Relaxed structures: Ca3P2O8

In Ca3P2O8, a fraction x of the P atoms was replaced by As. Every composition used one cell of 13 atoms with 2 of these sites, and the atoms and the lattice relaxed.

Ca3P2O8 (R-3m), relaxed in r2SCAN (VASP):
{"group": "R-3m", "cell": {"a": 5.245, "c": 18.67}, "sites": [["Ca", "3a", 0, 0, 0], ["Ca", "6c", 0, 0, 0.2032], ["O", "6c", 0, 0, 0.3237], ["O", "18h", 0.0134, 0.5067, 0.2336], ["P", "6c", 0, 0, 0.4052]]}

Ca3P2O8 (R-3m), relaxed in PBE+D3(BJ) (VASP):
{"group": "R-3m", "cell": {"a": 5.254, "c": 18.657}, "sites": [["Ca", "3a", 0, 0, 0], ["Ca", "6c", 0, 0, 0.2032], ["O", "6c", 0, 0, 0.3229], ["O", "18h", 0.0114, 0.5057, 0.2336], ["P", "6c", 0, 0, 0.405]]}

Ca3P2O8 (R-3m), relaxed in PBEsol+D3(BJ) (SIESTA):
{"group": "R-3m", "cell": {"a": 5.167, "c": 18.549}, "sites": [["Ca", "3a", 0, 0, 0], ["Ca", "6c", 0, 0, 0.2039], ["O", "6c", 0, 0, 0.3229], ["O", "18h", 0.0048, 0.5024, 0.2325], ["P", "6c", 0, 0, 0.4059]]}

Ca3AsPO8 (R3m), unstable to distortion according to a learned potential, relaxed in PBE+D3(BJ) (VASP):
{"group": "R3m", "cell": {"a": 5.391, "c": 18.786}, "sites": [["As", "3a", 0, 0, 0.4054], ["Ca", "3a", 0, 0, 0.201], ["Ca", "3a", 0, 0, 0.7989], ["Ca", "3a", 0, 0, 0.9977], ["O", "3a", 0, 0, 0.3159], ["O", "3a", 0, 0, 0.6779], ["O", "9b", 0.013, 0.5065, 0.768], ["O", "9b", 0.0178, 0.5089, 0.2345], ["P", "3a", 0, 0, 0.5958]]}

Ca3AsPO8 (R3m), unstable to distortion according to a learned potential, relaxed in PBEsol+D3(BJ) (SIESTA):
{"group": "R3m", "cell": {"a": 5.295, "c": 18.706}, "sites": [["As", "3a", 0, 0, 0.4064], ["Ca", "3a", 0, 0, 0.2024], ["Ca", "3a", 0, 0, 0.7981], ["Ca", "3a", 0, 0, 0.9978], ["O", "3a", 0, 0, 0.3163], ["O", "3a", 0, 0, 0.6779], ["O", "9b", 0.011, 0.5055, 0.2332], ["O", "9b", 0.0192, 0.5096, 0.7688], ["P", "3a", 0, 0, 0.5949]]}

Ca3As2O8 (R-3m), unstable to distortion according to a learned potential, relaxed in r2SCAN (VASP):
{"group": "R-3m", "cell": {"a": 5.492, "c": 18.891}, "sites": [["As", "6c", 0, 0, 0.4046], ["Ca", "3a", 0, 0, 0], ["Ca", "6c", 0, 0, 0.1986], ["O", "6c", 0, 0, 0.3158], ["O", "18h", 0.0044, 0.5022, 0.7672]]}

Ca3As2O8 (R-3m), unstable to distortion according to a learned potential, relaxed in PBE+D3(BJ) (VASP):
{"group": "R-3m", "cell": {"a": 5.515, "c": 18.89}, "sites": [["As", "6c", 0, 0, 0.4044], ["Ca", "3a", 0, 0, 0], ["Ca", "6c", 0, 0, 0.1984], ["O", "6c", 0, 0, 0.3148], ["O", "18h", 0.007, 0.5035, 0.7671]]}

Ca3As2O8 (R-3m), unstable to distortion according to a learned potential, relaxed in PBEsol+D3(BJ) (SIESTA):
{"group": "R-3m", "cell": {"a": 5.407, "c": 18.862}, "sites": [["As", "6c", 0, 0, 0.4054], ["Ca", "3a", 0, 0, 0], ["Ca", "6c", 0, 0, 0.2002], ["O", "6c", 0, 0, 0.3155], ["O", "18h", 0.0137, 0.5069, 0.7682]]}
